Computed properties of Ag4CuPd5 (Amm2)

This crystal was derived from Au2Cu3 (I4/mmm) by replacing Au by Ag, then replacing 83.3% of the Cu by Pd in an ordered pattern.

Method
Structure relaxed by r2SCAN in the program VASP. Relaxed separately: PBEsol (VASP) and the machine-learned potential SevenNet-0.

Computing times, on virtual CPUs of a shared Intel Xeon server
Method | k-points | One run
r2SCAN (VASP) | 8×8×8 | 4.3 min on 16 CPUs
PBEsol (VASP) | 8×8×8 | 4.3 min on 6 CPUs
SevenNet-0 | n/a | under 1 s on 1 CPU
One run is the wall time to compute the 10-atom cell from scratch, at fixed geometry with those k-points, plus any analysis of its bands, orbitals and charges, which differs between methods.

The density of states is a broadened average over interpolated bands, and can be 20% or more from the value at the Fermi level itself.

Structure
The crystal is orthorhombic (Amm2). Its primitive cell in POSCAR format:
Ag4CuPd5
1.0
2.7867 2.7867 0
2.79 -2.79 0
-1.3933 -1.3933 -9.988
Pd Cu Ag
5 1 4
Direct
0.0008 0 0.0017
0.5009 0.5 0.0019
0.7954 0 0.5907
0.295 0.5 0.59
0.7009 0.5 0.4019
0.2041 0 0.4081
0.6033 0 0.2065
0.1033 0.5 0.2067
0.8983 0.5 0.7966
0.398 0 0.7959

Properties
Property | Method and value
Formation energy (eV/atom) | r2SCAN gives −0.055, PBEsol gives −0.034, SevenNet-0 gives −0.045
Volume per atom (Å³) | r2SCAN gives 15.53, PBEsol gives 15.03, SevenNet-0 gives 16.05
Bulk modulus (GPa) | SevenNet-0 gives 121
Density of states within 0.4 eV of E_F (states/eV per atom) | r2SCAN gives 0.58, PBEsol gives 0.67

It has no band gap in r2SCAN, and the states at the Fermi level are mainly Pd d.

Stability
At 0 K, SevenNet-0 finds no imaginary vibration in a supercell of 40 atoms. Its r2SCAN energy of mixing from Ag2Cu3 and Ag2Pd3 in the I4/mmm structure is −31 meV/atom.